Relaxed structures: KBiS2

In KBiS2, every Bi atom was replaced by Sc, As, Y or Sb. Each began in the structure of KBiS2, and the atoms and the lattice relaxed within its symmetry.

KBiS2 (P-3m1), relaxed in BEEF-vdW (VASP):
{"group": "P-3m1", "cell": {"a": 4.147, "c": 7.698}, "sites": [["Bi", "1b", 0, 0, 0.5], ["K", "1a", 0, 0, 0], ["S", "2d", "1/3", "2/3", 0.2901]]}

KBiS2 (P-3m1), relaxed in HISS (our DFT code):
{"group": "P-3m1", "cell": {"a": 4.072, "c": 7.586}, "sites": [["Bi", "1b", 0, 0, 0.5], ["K", "1a", 0, 0, 0], ["S", "2d", "1/3", "2/3", 0.2926]]}

KScS2 (P-3m1), relaxed in BEEF-vdW (VASP):
{"group": "P-3m1", "cell": {"a": 3.833, "c": 7.511}, "sites": [["K", "1a", 0, 0, 0], ["S", "2d", "1/3", "2/3", 0.3102], ["Sc", "1b", 0, 0, 0.5]]}

KScS2 (P-3m1), relaxed in HISS (our DFT code):
{"group": "P-3m1", "cell": {"a": 3.793, "c": 7.418}, "sites": [["K", "1a", 0, 0, 0], ["S", "2d", "1/3", "2/3", 0.3096], ["Sc", "1b", 0, 0, 0.5]]}

KAsS2 (P-3m1), unstable to distortion according to a learned potential, relaxed in BEEF-vdW (VASP):
{"group": "P-3m1", "cell": {"a": 3.862, "c": 7.464}, "sites": [["As", "1b", 0, 0, 0.5], ["K", "1a", 0, 0, 0], ["S", "2d", "1/3", "2/3", 0.3081]]}

KAsS2 (P-3m1), unstable to distortion according to a learned potential, relaxed in HISS (our DFT code):
{"group": "P-3m1", "cell": {"a": 3.778, "c": 7.355}, "sites": [["As", "1b", 0, 0, 0.5], ["K", "1a", 0, 0, 0], ["S", "2d", "1/3", "2/3", 0.3108]]}

KYS2 (P-3m1), relaxed in r2SCAN (our DFT code):
{"group": "P-3m1", "cell": {"a": 4.008, "c": 7.555}, "sites": [["K", "1a", 0, 0, 0], ["S", "2d", "1/3", "2/3", 0.2995], ["Y", "1b", 0, 0, 0.5]]}

KYS2 (P-3m1), relaxed in BEEF-vdW (VASP):
{"group": "P-3m1", "cell": {"a": 4.031, "c": 7.635}, "sites": [["K", "1a", 0, 0, 0], ["S", "2d", "1/3", "2/3", 0.3013], ["Y", "1b", 0, 0, 0.5]]}

KYS2 (P-3m1), relaxed in HISS (our DFT code):
{"group": "P-3m1", "cell": {"a": 3.999, "c": 7.546}, "sites": [["K", "1a", 0, 0, 0], ["S", "2d", "1/3", "2/3", 0.3006], ["Y", "1b", 0, 0, 0.5]]}

KSbS2 (P-3m1), unstable to distortion according to a learned potential, relaxed in PBEsol (VASP):
{"group": "P-3m1", "cell": {"a": 3.983, "c": 7.464}, "sites": [["K", "1a", 0, 0, 0], ["S", "2d", "1/3", "2/3", 0.2939], ["Sb", "1b", 0, 0, 0.5]]}

KSbS2 (P-3m1), unstable to distortion according to a learned potential, relaxed in BEEF-vdW (VASP):
{"group": "P-3m1", "cell": {"a": 4.065, "c": 7.627}, "sites": [["K", "1a", 0, 0, 0], ["S", "2d", "1/3", "2/3", 0.2951], ["Sb", "1b", 0, 0, 0.5]]}

KSbS2 (P-3m1), unstable to distortion according to a learned potential, relaxed in LDA (GPAW):
{"group": "P-3m1", "cell": {"a": 3.939, "c": 7.324}, "sites": [["K", "1a", 0, 0, 0], ["S", "2d", "1/3", "2/3", 0.2907], ["Sb", "1b", 0, 0, 0.5]]}

KSbS2 (P-3m1), unstable to distortion according to a learned potential, relaxed in SCAN (GPAW):
{"group": "P-3m1", "cell": {"a": 4.016, "c": 7.484}, "sites": [["K", "1a", 0, 0, 0], ["S", "2d", "1/3", "2/3", 0.2928], ["Sb", "1b", 0, 0, 0.5]]}

KSbS2 (P-3m1), unstable to distortion according to a learned potential, relaxed in HISS (our DFT code):
{"group": "P-3m1", "cell": {"a": 3.996, "c": 7.514}, "sites": [["K", "1a", 0, 0, 0], ["S", "2d", "1/3", "2/3", 0.2975], ["Sb", "1b", 0, 0, 0.5]]}

KSbS2 (P-3m1), unstable to distortion according to a learned potential, relaxed in HSE06 (VASP):
{"group": "P-3m1", "cell": {"a": 4.005, "c": 7.535}, "sites": [["K", "1a", 0, 0, 0], ["S", "2d", "1/3", "2/3", 0.2972], ["Sb", "1b", 0, 0, 0.5]]}

KYS2 (P-3m1), held on the lattice of KBiS2, relaxed in r2SCAN (our DFT code):
{"group": "P-3m1", "cell": {"a": 4.096, "c": 7.589}, "sites": [["K", "1a", 0, 0, 0], ["S", "2d", "1/3", "2/3", 0.3033], ["Y", "1b", 0, 0, 0.5]]}

KYS2 (P-3m1), held on the lattice of KBiS2, relaxed in BEEF-vdW (VASP):
{"group": "P-3m1", "cell": {"a": 4.147, "c": 7.698}, "sites": [["K", "1a", 0, 0, 0], ["S", "2d", "1/3", "2/3", 0.3064], ["Y", "1b", 0, 0, 0.5]]}

KYS2 (P-3m1), held on the lattice of KBiS2, relaxed in HISS (our DFT code):
{"group": "P-3m1", "cell": {"a": 4.072, "c": 7.586}, "sites": [["K", "1a", 0, 0, 0], ["S", "2d", "1/3", "2/3", 0.3041], ["Y", "1b", 0, 0, 0.5]]}
